Computed properties of La4NP2Bi (Cmcm)

The starting structure is a calculated one from the Alexandria database (agm004783203).

How was it computed?
We optimised the atoms and lattice with plane-wave r2SCAN in VASP, keeping the symmetry. We then ran the hybrid HSE06 (VASP) on the result. For comparison we relaxed it with PBEsol (VASP).

Computing times, on virtual CPUs of a shared AMD EPYC server
Method | k-points | One run
r2SCAN (VASP) | 8×8×2 | 23 min on 16 CPUs
PBEsol (VASP) | 8×8×2 | 5.2 min on 16 CPUs
v2-sregTM (VASP) | 8×8×2 | 13 min on 16 CPUs
HSE06 (VASP) | 8×8×2 | 4.8 h on 16 CPUs
One run is the wall time to compute the 16-atom cell from scratch, at fixed geometry with those k-points, plus any analysis of its bands, orbitals and charges, which differs between methods. HSE06 (VASP) takes its exact exchange from every second k-point along each axis.

The formation energy's elemental references include orthorhombic P. HSE06 tends to make a metal's bands too wide and its moments too large, so a GGA is often nearer to measurement. The density of states is a broadened average over interpolated bands, and can be 20% or more from the value at the Fermi level itself.

Where are the atoms?
The crystal is orthorhombic (Cmcm). Its primitive cell in fractional coordinates:
a, b, c = 7.641, 7.641, 14.778 Å; α, β, γ = 90°, 90°, 147.36°
N 0.1632 0.8368 0.25
N 0.8368 0.1632 0.75
P 0.6304 0.3696 0.0511
P 0.3696 0.6304 0.9489
P 0.3696 0.6304 0.5511
P 0.6304 0.3696 0.4489
La 0 0 0
La 0 0 0.5
La 0.5775 0.4225 0.25
La 0.4225 0.5775 0.75
La 0.7438 0.2562 0.6249
La 0.2562 0.7438 0.3751
La 0.2562 0.7438 0.1249
La 0.7438 0.2562 0.8751
Bi 0.8957 0.1043 0.25
Bi 0.1043 0.8957 0.75

What does the calculation predict?
Method | Formation energy (eV/atom) | Volume per atom (Å³) | Density of states within 0.4 eV of E_F (states/eV per atom)
r2SCAN | −1.616 | 29.09 | 0.17
HSE06 | n/a | n/a | 0.12
PBEsol | −1.374 | 27.95 | 0.25

It has no band gap in r2SCAN, and the states at the Fermi level are mainly La d and Bi p. It has none in HSE06 either.

What is known of its stability?
At 0 K, the machine-learned potential PET-OMat-S finds it unstable, with imaginary vibration at the zone centre (down to 31i cm⁻¹).